Relaxed structures: Sc4AgAl3

In Sc4AgAl3, every Sc atom was replaced by Ti, Y or Zr. Each began in the structure of Sc4AgAl3, and the atoms and the lattice relaxed within its symmetry.

Sc4AgAl3 (Pmmm), relaxed in PBEsol (our DFT code):
{"group": "Pmmm", "cell": {"a": 3.389, "b": 4.734, "c": 9.488}, "sites": [["Ag", "1f", 0.5, 0.5, 0], ["Al", "1h", 0.5, 0.5, 0.5], ["Al", "2s", 0.5, 0, 0.2507], ["Sc", "1a", 0, 0, 0], ["Sc", "1c", 0, 0, 0.5], ["Sc", "2r", 0, 0.5, 0.2508]]}

Sc4AgAl3 (Pmmm), relaxed in SOGGA (VASP):
{"group": "Pmmm", "cell": {"a": 3.384, "b": 4.73, "c": 9.481}, "sites": [["Ag", "1f", 0.5, 0.5, 0], ["Al", "1h", 0.5, 0.5, 0.5], ["Al", "2s", 0.5, 0, 0.2506], ["Sc", "1a", 0, 0, 0], ["Sc", "1c", 0, 0, 0.5], ["Sc", "2r", 0, 0.5, 0.2506]]}

Sc4AgAl3 (Pmmm), relaxed in rev-vdW-DF2 (VASP):
{"group": "Pmmm", "cell": {"a": 3.405, "b": 4.76, "c": 9.541}, "sites": [["Ag", "1f", 0.5, 0.5, 0], ["Al", "1h", 0.5, 0.5, 0.5], ["Al", "2s", 0.5, 0, 0.2504], ["Sc", "1a", 0, 0, 0], ["Sc", "1c", 0, 0, 0.5], ["Sc", "2r", 0, 0.5, 0.2512]]}

Sc4AgAl3 (Pmmm), relaxed in TPSS (VASP):
{"group": "Pmmm", "cell": {"a": 3.398, "b": 4.763, "c": 9.546}, "sites": [["Ag", "1f", 0.5, 0.5, 0], ["Al", "1h", 0.5, 0.5, 0.5], ["Al", "2s", 0.5, 0, 0.2505], ["Sc", "1a", 0, 0, 0], ["Sc", "1c", 0, 0, 0.5], ["Sc", "2r", 0, 0.5, 0.2517]]}

Sc4AgAl3 (Pmmm), relaxed in LDA (CP2K):
{"group": "Pmmm", "cell": {"a": 3.341, "b": 4.685, "c": 9.382}, "sites": [["Ag", "1f", 0.5, 0.5, 0], ["Al", "1h", 0.5, 0.5, 0.5], ["Al", "2s", 0.5, 0, 0.2507], ["Sc", "1a", 0, 0, 0], ["Sc", "1c", 0, 0, 0.5], ["Sc", "2r", 0, 0.5, 0.2506]]}

Ti4AgAl3 (Pmmm), relaxed in PBEsol (our DFT code):
{"group": "Pmmm", "cell": {"a": 3.927, "b": 4.118, "c": 7.869}, "sites": [["Ag", "1f", 0.5, 0.5, 0], ["Al", "1h", 0.5, 0.5, 0.5], ["Al", "2r", 0, 0.5, 0.2471], ["Ti", "1a", 0, 0, 0], ["Ti", "1c", 0, 0, 0.5], ["Ti", "2s", 0.5, 0, 0.2558]]}

Ti4AgAl3 (Pmmm), relaxed in SOGGA (VASP):
{"group": "Pmmm", "cell": {"a": 3.919, "b": 4.113, "c": 7.849}, "sites": [["Ag", "1f", 0.5, 0.5, 0], ["Al", "1h", 0.5, 0.5, 0.5], ["Al", "2r", 0, 0.5, 0.2468], ["Ti", "1a", 0, 0, 0], ["Ti", "1c", 0, 0, 0.5], ["Ti", "2s", 0.5, 0, 0.2555]]}

Ti4AgAl3 (Pmmm), relaxed in rev-vdW-DF2 (VASP):
{"group": "Pmmm", "cell": {"a": 3.949, "b": 4.132, "c": 7.92}, "sites": [["Ag", "1f", 0.5, 0.5, 0], ["Al", "1h", 0.5, 0.5, 0.5], ["Al", "2r", 0, 0.5, 0.2481], ["Ti", "1a", 0, 0, 0], ["Ti", "1c", 0, 0, 0.5], ["Ti", "2s", 0.5, 0, 0.2561]]}

Ti4AgAl3 (Pmmm), relaxed in TPSS (VASP):
{"group": "Pmmm", "cell": {"a": 3.947, "b": 4.12, "c": 7.915}, "sites": [["Ag", "1f", 0.5, 0.5, 0], ["Al", "1h", 0.5, 0.5, 0.5], ["Al", "2r", 0, 0.5, 0.2485], ["Ti", "1a", 0, 0, 0], ["Ti", "1c", 0, 0, 0.5], ["Ti", "2s", 0.5, 0, 0.2561]]}

Ti4AgAl3 (Pmmm), relaxed in HSE06 (our DFT code):
{"group": "Pmmm", "cell": {"a": 3.959, "b": 4.117, "c": 7.968}, "sites": [["Ag", "1f", 0.5, 0.5, 0], ["Al", "1h", 0.5, 0.5, 0.5], ["Al", "2r", 0, 0.5, 0.2478], ["Ti", "1a", 0, 0, 0], ["Ti", "1c", 0, 0, 0.5], ["Ti", "2s", 0.5, 0, 0.2564]]}

Ti4AgAl3 (Pmmm), relaxed in LDA (CP2K):
{"group": "Pmmm", "cell": {"a": 3.873, "b": 4.089, "c": 7.773}, "sites": [["Ag", "1f", 0.5, 0.5, 0], ["Al", "1h", 0.5, 0.5, 0.5], ["Al", "2r", 0, 0.5, 0.2477], ["Ti", "1a", 0, 0, 0], ["Ti", "1c", 0, 0, 0.5], ["Ti", "2s", 0.5, 0, 0.256]]}

Y4AgAl3 (Pmmm), relaxed in PBEsol (our DFT code):
{"group": "Pmmm", "cell": {"a": 3.569, "b": 5.062, "c": 10.132}, "sites": [["Ag", "1f", 0.5, 0.5, 0], ["Al", "1h", 0.5, 0.5, 0.5], ["Al", "2s", 0.5, 0, 0.2496], ["Y", "1a", 0, 0, 0], ["Y", "1c", 0, 0, 0.5], ["Y", "2r", 0, 0.5, 0.2505]]}

Y4AgAl3 (Pmmm), relaxed in SOGGA (VASP):
{"group": "Pmmm", "cell": {"a": 3.561, "b": 5.05, "c": 10.106}, "sites": [["Ag", "1f", 0.5, 0.5, 0], ["Al", "1h", 0.5, 0.5, 0.5], ["Al", "2s", 0.5, 0, 0.2498], ["Y", "1a", 0, 0, 0], ["Y", "1c", 0, 0, 0.5], ["Y", "2r", 0, 0.5, 0.2503]]}

Y4AgAl3 (Pmmm), relaxed in rev-vdW-DF2 (VASP):
{"group": "Pmmm", "cell": {"a": 3.586, "b": 5.094, "c": 10.196}, "sites": [["Ag", "1f", 0.5, 0.5, 0], ["Al", "1h", 0.5, 0.5, 0.5], ["Al", "2s", 0.5, 0, 0.2492], ["Y", "1a", 0, 0, 0], ["Y", "1c", 0, 0, 0.5], ["Y", "2r", 0, 0.5, 0.2509]]}

Y4AgAl3 (Pmmm), relaxed in TPSS (VASP):
{"group": "Pmmm", "cell": {"a": 3.585, "b": 5.097, "c": 10.201}, "sites": [["Ag", "1f", 0.5, 0.5, 0], ["Al", "1h", 0.5, 0.5, 0.5], ["Al", "2s", 0.5, 0, 0.2491], ["Y", "1a", 0, 0, 0], ["Y", "1c", 0, 0, 0.5], ["Y", "2r", 0, 0.5, 0.2514]]}

Y4AgAl3 (Pmmm), relaxed in HSE06 (our DFT code):
{"group": "Pmmm", "cell": {"a": 3.59, "b": 5.132, "c": 10.287}, "sites": [["Ag", "1f", 0.5, 0.5, 0], ["Al", "1h", 0.5, 0.5, 0.5], ["Al", "2s", 0.5, 0, 0.2481], ["Y", "1a", 0, 0, 0], ["Y", "1c", 0, 0, 0.5], ["Y", "2r", 0, 0.5, 0.2515]]}

Y4AgAl3 (Pmmm), relaxed in LDA (CP2K):
{"group": "Pmmm", "cell": {"a": 3.522, "b": 5.003, "c": 10.007}, "sites": [["Ag", "1f", 0.5, 0.5, 0], ["Al", "1h", 0.5, 0.5, 0.5], ["Al", "2s", 0.5, 0, 0.2497], ["Y", "1a", 0, 0, 0], ["Y", "1c", 0, 0, 0.5], ["Y", "2r", 0, 0.5, 0.2496]]}

Zr4AgAl3 (Pmmm), relaxed in PBEsol (our DFT code):
{"group": "Pmmm", "cell": {"a": 4.161, "b": 4.263, "c": 8.517}, "sites": [["Ag", "1f", 0.5, 0.5, 0], ["Al", "1h", 0.5, 0.5, 0.5], ["Al", "2s", 0.5, 0, 0.2488], ["Zr", "1a", 0, 0, 0], ["Zr", "1c", 0, 0, 0.5], ["Zr", "2r", 0, 0.5, 0.2539]]}

Zr4AgAl3 (Pmmm), relaxed in SOGGA (VASP):
{"group": "Pmmm", "cell": {"a": 4.149, "b": 4.257, "c": 8.505}, "sites": [["Ag", "1f", 0.5, 0.5, 0], ["Al", "1h", 0.5, 0.5, 0.5], ["Al", "2s", 0.5, 0, 0.2487], ["Zr", "1a", 0, 0, 0], ["Zr", "1c", 0, 0, 0.5], ["Zr", "2r", 0, 0.5, 0.2537]]}

Zr4AgAl3 (Pmmm), relaxed in rev-vdW-DF2 (VASP):
{"group": "Pmmm", "cell": {"a": 4.177, "b": 4.294, "c": 8.581}, "sites": [["Ag", "1f", 0.5, 0.5, 0], ["Al", "1h", 0.5, 0.5, 0.5], ["Al", "2s", 0.5, 0, 0.2494], ["Zr", "1a", 0, 0, 0], ["Zr", "1c", 0, 0, 0.5], ["Zr", "2r", 0, 0.5, 0.2542]]}

Zr4AgAl3 (Pmmm), relaxed in TPSS (VASP):
{"group": "Pmmm", "cell": {"a": 4.157, "b": 4.303, "c": 8.598}, "sites": [["Ag", "1f", 0.5, 0.5, 0], ["Al", "1h", 0.5, 0.5, 0.5], ["Al", "2s", 0.5, 0, 0.2497], ["Zr", "1a", 0, 0, 0], ["Zr", "1c", 0, 0, 0.5], ["Zr", "2r", 0, 0.5, 0.2544]]}

Zr4AgAl3 (Pmmm), relaxed in HSE06 (our DFT code):
{"group": "Pmmm", "cell": {"a": 4.151, "b": 4.326, "c": 8.654}, "sites": [["Ag", "1f", 0.5, 0.5, 0], ["Al", "1h", 0.5, 0.5, 0.5], ["Al", "2s", 0.5, 0, 0.2498], ["Zr", "1a", 0, 0, 0], ["Zr", "1c", 0, 0, 0.5], ["Zr", "2r", 0, 0.5, 0.255]]}

Zr4AgAl3 (Pmmm), relaxed in LDA (CP2K):
{"group": "Pmmm", "cell": {"a": 4.13, "b": 4.219, "c": 8.43}, "sites": [["Ag", "1f", 0.5, 0.5, 0], ["Al", "1h", 0.5, 0.5, 0.5], ["Al", "2s", 0.5, 0, 0.249], ["Zr", "1a", 0, 0, 0], ["Zr", "1c", 0, 0, 0.5], ["Zr", "2r", 0, 0.5, 0.2539]]}

Y4AgAl3 (Pmmm), held on the lattice of Sc4AgAl3, relaxed in r2SCAN (our DFT code):
{"group": "Pmmm", "cell": {"a": 3.414, "b": 4.777, "c": 9.574}, "sites": [["Ag", "1f", 0.5, 0.5, 0], ["Al", "1h", 0.5, 0.5, 0.5], ["Al", "2s", 0.5, 0, 0.2509], ["Y", "1a", 0, 0, 0], ["Y", "1c", 0, 0, 0.5], ["Y", "2r", 0, 0.5, 0.2518]]}

Y4AgAl3 (Pmmm), held on the lattice of Sc4AgAl3, relaxed in PBEsol (our DFT code):
{"group": "Pmmm", "cell": {"a": 3.389, "b": 4.734, "c": 9.488}, "sites": [["Ag", "1f", 0.5, 0.5, 0], ["Al", "1h", 0.5, 0.5, 0.5], ["Al", "2s", 0.5, 0, 0.251], ["Y", "1a", 0, 0, 0], ["Y", "1c", 0, 0, 0.5], ["Y", "2r", 0, 0.5, 0.2522]]}

Y4AgAl3 (Pmmm), held on the lattice of Sc4AgAl3, relaxed in SOGGA (VASP):
{"group": "Pmmm", "cell": {"a": 3.385, "b": 4.73, "c": 9.48}, "sites": [["Ag", "1f", 0.5, 0.5, 0], ["Al", "1h", 0.5, 0.5, 0.5], ["Al", "2s", 0.5, 0, 0.251], ["Y", "1a", 0, 0, 0], ["Y", "1c", 0, 0, 0.5], ["Y", "2r", 0, 0.5, 0.2519]]}

Y4AgAl3 (Pmmm), held on the lattice of Sc4AgAl3, relaxed in rev-vdW-DF2 (VASP):
{"group": "Pmmm", "cell": {"a": 3.405, "b": 4.761, "c": 9.541}, "sites": [["Ag", "1f", 0.5, 0.5, 0], ["Al", "1h", 0.5, 0.5, 0.5], ["Al", "2s", 0.5, 0, 0.2507], ["Y", "1a", 0, 0, 0], ["Y", "1c", 0, 0, 0.5], ["Y", "2r", 0, 0.5, 0.2524]]}

Y4AgAl3 (Pmmm), held on the lattice of Sc4AgAl3, relaxed in TPSS (VASP):
{"group": "Pmmm", "cell": {"a": 3.399, "b": 4.762, "c": 9.546}, "sites": [["Ag", "1f", 0.5, 0.5, 0], ["Al", "1h", 0.5, 0.5, 0.5], ["Al", "2s", 0.5, 0, 0.2506], ["Y", "1a", 0, 0, 0], ["Y", "1c", 0, 0, 0.5], ["Y", "2r", 0, 0.5, 0.2528]]}

Y4AgAl3 (Pmmm), held on the lattice of Sc4AgAl3, relaxed in HSE06 (our DFT code):
{"group": "Pmmm", "cell": {"a": 3.397, "b": 4.796, "c": 9.618}, "sites": [["Ag", "1f", 0.5, 0.5, 0], ["Al", "1h", 0.5, 0.5, 0.5], ["Al", "2s", 0.5, 0, 0.2501], ["Y", "1a", 0, 0, 0], ["Y", "1c", 0, 0, 0.5], ["Y", "2r", 0, 0.5, 0.2528]]}

Y4AgAl3 (Pmmm), held on the lattice of Sc4AgAl3, relaxed in LDA (CP2K):
{"group": "Pmmm", "cell": {"a": 3.341, "b": 4.685, "c": 9.382}, "sites": [["Ag", "1f", 0.5, 0.5, 0], ["Al", "1h", 0.5, 0.5, 0.5], ["Al", "2s", 0.5, 0, 0.2511], ["Y", "1a", 0, 0, 0], ["Y", "1c", 0, 0, 0.5], ["Y", "2r", 0, 0.5, 0.2521]]}
